Trigonal La3C from first principles

La3C was built from Y3C (R-3m) by replacing Y by La.

Our DFT code relaxed the cell in PBEsol, with our DFT code's soft PAW datasets, plane waves to 420 eV, Gaussian smearing of 0.1 eV. A copy was also relaxed with the machine-learned potential MACE-MPA-0.

Computing times, on virtual CPUs of a shared Intel Xeon server
Method | k-points | One run
PBEsol (our DFT code) | 12×12×12 | 1.9 min on 1 CPU
r2SCAN (our DFT code) | 12×12×12 | 2.9 min on 1 CPU
OFR2 (VASP) | 12×12×12 | not given
HSE06 (our DFT code) | 10×10×10 | 53 s on 8 CPUs
MACE-MPA-0 | n/a | under 1 s on 1 CPU
One run is the wall time to compute the 4-atom cell from scratch, at fixed geometry with those k-points, plus any analysis of its bands, orbitals and charges, which differs between methods.

The formation energy's elemental references include diamond-cubic C. The plasma energy is the unscreened one, from the bands' slopes on the Fermi surface, which was sampled on a fine grid of its own, and not on the k-mesh. It is not the plasmon's energy, which is shifted by transitions between bands. Among metals that have been measured, Drude fits to optical data mostly come within 10% of such values for simple and noble metals. They are up to about 40% lower for transition metals and their compounds, and lower still for strongly correlated ones. The mean over directions is a root mean square. The product ρλ of resistivity and mean free path follows from the Fermi surface alone, which was sampled on a fine grid of its own, and not on the k-mesh. It assumes one mean free path λ for all electrons, and gives neither ρ nor λ by itself. The smaller it is, the less resistivity a thin film's or wire's surfaces add. As a guide to real films it is rough: among metals that have been measured, fits to resistivity against thickness match it for some, and are larger for most, at times tenfold. The mean over directions is a harmonic one.

data_La3C
_symmetry_space_group_name_H-M 'R-3m'
_symmetry_Int_Tables_number 166
_cell_length_a 3.637
_cell_length_b 3.637
_cell_length_c 28.855
_cell_angle_alpha 90
_cell_angle_beta 90
_cell_angle_gamma 120
loop_
_atom_site_label
_atom_site_fract_x
_atom_site_fract_y
_atom_site_fract_z
C1 0 0 0.5
La1 0 0 0
La2 0 0 0.2177

Method | Formation energy (eV/atom) | Volume per atom (Å³) | Drude plasma energy (mean over directions), in eV | Resistivity times mean free path, ρλ (mean over directions), in 10⁻¹⁶ Ω m²
PBEsol | −0.009 | 27.54 | 3.45 | 13.6
MACE-MPA-0 | −0.050 | 29.72 | n/a | n/a

It has no band gap in PBEsol, and the states at the Fermi level are mainly La d. It has none in HSE06 either.

At 0 K, PBEsol finds it unstable, with imaginary vibration at the zone centre (down to 38i cm⁻¹).